Relaxed structures: Zr2PtNi2

Films of Zr2PtNi2 with (100) faces were cut to different thicknesses. Each has the bulk's composition, and bare surfaces. Indices refer to the conventional cell of the ordered crystal (P4/mbm). The in-plane lattice was held at the bulk's, and all atoms relaxed.

Zr2PtNi2 (P4/mbm), relaxed in PBEsol:
{"group": "P4/mbm", "cell": {"a": 6.843, "c": 3.293}, "sites": [["Ni", "4h", 0.1246, 0.3754, 0.5], ["Pt", "2b", 0, 0, 0.5], ["Zr", "4g", 0.1772, 0.6772, 0]]}

The (100) surface of Zr2PtNi2 (P4/mbm), 3.4 Å film, relaxed in r2SCAN:
5
Lattice="6.8998 0 0 0 3.305 0 0 0 15.4264" pbc="T T F"
Ni 0.83 1.653 6.683
Zr 5.494 0 6.964
Pt 3.45 1.653 7.713
Zr 1.406 0 8.463
Ni 6.07 1.653 8.744

The (100) surface of Zr2PtNi2 (P4/mbm), 3.4 Å film, relaxed in PBEsol:
5
Lattice="6.8431 0 0 0 3.2927 0 0 0 15.4264" pbc="T T F"
Ni 0.835 1.646 6.706
Zr 5.447 0 6.95
Pt 3.422 1.646 7.713
Zr 1.396 0 8.477
Ni 6.008 1.646 8.721

The (100) surface of Zr2PtNi2 (P4/mbm), 6.9 Å film, relaxed in r2SCAN:
10
Lattice="6.8998 0 0 0 3.305 0 0 0 18.8617" pbc="T T F"
Zr 5.47 0 6.744
Ni 0.959 1.653 6.824
Pt 3.478 1.653 7.841
Ni 6.082 1.653 8.474
Zr 1.261 0 8.831
Zr 4.711 0 10.03
Ni 2.632 1.653 10.387
Pt 0.028 1.653 11.021
Ni 4.409 1.653 12.037
Zr 2.02 0 12.117

The (100) surface of Zr2PtNi2 (P4/mbm), 6.9 Å film, relaxed in PBEsol:
10
Lattice="6.8431 0 0 0 3.2927 0 0 0 18.8617" pbc="T T F"
Zr 5.434 0 6.761
Ni 0.948 1.646 6.843
Pt 3.45 1.646 7.847
Ni 6.028 1.646 8.49
Zr 1.247 0 8.838
Zr 4.669 0 10.024
Ni 2.607 1.646 10.372
Pt 0.028 1.646 11.015
Ni 4.37 1.646 12.019
Zr 2.013 0 12.101

The (100) surface of Zr2PtNi2 (P4/mbm), 10.3 Å film, relaxed in r2SCAN:
15
Lattice="6.8998 0 0 0 3.305 0 0 0 22.297" pbc="T T F"
Zr 5.533 0 6.733
Ni 0.973 1.653 6.843
Pt 3.51 1.653 7.77
Ni 6.109 1.653 8.525
Zr 1.262 0 8.87
Zr 4.707 0 9.971
Ni 2.583 1.653 10.318
Pt 0 1.653 11.148
Ni 4.317 1.653 11.979
Zr 2.193 0 12.326
Zr 5.638 0 13.427
Ni 0.791 1.653 13.772
Pt 3.39 1.653 14.527
Ni 5.927 1.653 15.454
Zr 1.367 0 15.564

The (100) surface of Zr2PtNi2 (P4/mbm), 10.3 Å film, relaxed in PBEsol:
15
Lattice="6.8431 0 0 0 3.2927 0 0 0 22.297" pbc="T T F"
Zr 5.491 0 6.765
Ni 0.961 1.646 6.875
Pt 3.478 1.646 7.796
Ni 6.053 1.646 8.55
Zr 1.25 0 8.885
Zr 4.666 0 9.98
Ni 2.56 1.646 10.321
Pt 0 1.646 11.148
Ni 4.283 1.646 11.976
Zr 2.178 0 12.317
Zr 5.594 0 13.412
Ni 0.79 1.646 13.747
Pt 3.365 1.646 14.501
Ni 5.882 1.646 15.422
Zr 1.352 0 15.532
